Relaxed structures: AlBNP

In AlBNP, every Al atom was replaced by Ga or In. Each began in the structure of AlBNP, and the atoms and the lattice relaxed within its symmetry.

GaBNP (P-6m2), relaxed in PBE+D3(BJ) (VASP):
{"group": "P-6m2", "cell": {"a": 3.202, "c": 6.685}, "sites": [["B", "1a", 0, 0, 0], ["Ga", "1d", "1/3", "2/3", 0.5], ["N", "1f", "2/3", "1/3", 0.5], ["P", "1c", "1/3", "2/3", 0]]}

InBNP (P3m1), unstable to distortion according to a learned potential, relaxed in PBE+D3(BJ) (VASP):
{"group": "P3m1", "cell": {"a": 3.362, "c": 6.553}, "sites": [["B", "1a", 0, 0, 0.0111], ["In", "1b", "1/3", "2/3", 0.5395], ["N", "1c", "2/3", "1/3", 0.449], ["P", "1b", "1/3", "2/3", 0.0004]]}

GaBNP (P-6m2), held on the lattice of AlBNP, relaxed in PBE+D3(BJ) (VASP):
{"group": "P-6m2", "cell": {"a": 3.161, "c": 6.477}, "sites": [["B", "1a", 0, 0, 0], ["Ga", "1d", "1/3", "2/3", 0.5], ["N", "1f", "2/3", "1/3", 0.5], ["P", "1c", "1/3", "2/3", 0]]}
